Computed properties of SrAgCrTe3 (P21/m)

The starting structure is a calculated one from the Open Quantum Materials Database.

r2SCAN: meta-GGA DFT (our DFT code), gave the structure
PBEsol: plane-wave DFT (our DFT code), relaxed for itself
PET-OMat-S: machine-learned potential, relaxed for itself
r2SCAN+rVV10: meta-GGA DFT (our DFT code), relaxed for itself

Computing times, on virtual CPUs of a shared AMD EPYC server
Method | k-points | One run
r2SCAN (our DFT code) | 4×6×3 | 2.4 min on 2 CPUs
r2SCAN (VASP) | 4×6×3 | not given
PBEsol (our DFT code) | 4×6×3 | 78 s on 2 CPUs
r2SCAN+rVV10 (our DFT code) | 4×6×3 | 59 s on 2 CPUs
HSE06 (our DFT code) | 2×4×2 | 2.8 min on 2 CPUs
HSEsol (VASP) | 2×4×2 | not given
PET-OMat-S | n/a | under 1 s on 1 CPU
PBEsol+DMFT (w2dynamics) | 8×4×4 | not given
One run is the wall time to compute the 12-atom cell from scratch, at fixed geometry with those k-points, plus any analysis of its bands, orbitals and charges, which differs between methods. DMFT's k-points and times are for primitive cells, which can have fewer atoms, and one run covers its bands and all the iterations of its loop.

Bulk SrAgCrTe3 was computed with parallel spins. At its relaxed geometry under PBEsol, the lower of two antiparallel starts ends within 15 meV per magnetic atom, so the true order is left open.

Property | r2SCAN | PBEsol | PET-OMat-S | r2SCAN+rVV10
Formation energy (eV/atom) | −0.840 | −0.604 | −0.641 | −0.838
Spin moment per atom (μB) | 0.50 | 0.50 | n/a | 0.50
Volume per atom (Å³) | 27.97 | 25.98 | 27.81 | 27.22
Bulk modulus (GPa) | n/a | 42 | 31 | n/a
Shear modulus (GPa) | n/a | 20 | 13 | n/a
Debye temperature from elasticity (K) | n/a | 192 | 157 | n/a
Highest TO phonon at Γ (cm⁻¹) | n/a | 215 | 204 | n/a

It has no band gap in r2SCAN. Dynamical mean-field theory (PBEsol+DMFT in w2dynamics; U = 4.5 eV and J = 0.7 eV on Cr d; a static U of 2 eV on Te p) describes the paramagnet at 600 K. Such results depend on U and J, and a gap is typically 0.6 eV off. The paramagnet is an insulator, whose states are 7% Cr d just below the gap and 39% just above. It has a gap of about 0.3 eV and unscreened d moments of up to 3.5 μB.

At 0 K, PBEsol finds no imaginary vibration at the zone centre.

Monoclinic, P21/m (No. 11), with a = 8.328 Å, b = 4.280 Å, c = 9.731 Å, β = 104.6°
Cr 2e (0.331, 1/4, 0.347)
Sr 2e (0.797, 1/4, 0.234)
Ag 2e (0.075, 3/4, 0.087)
Te 2e (0.117, 3/4, 0.381), 2e (0.447, 1/4, 0.638), 2e (0.283, 1/4, 0.044)

Cr has 6 Te at 2.75 to 2.88 Å.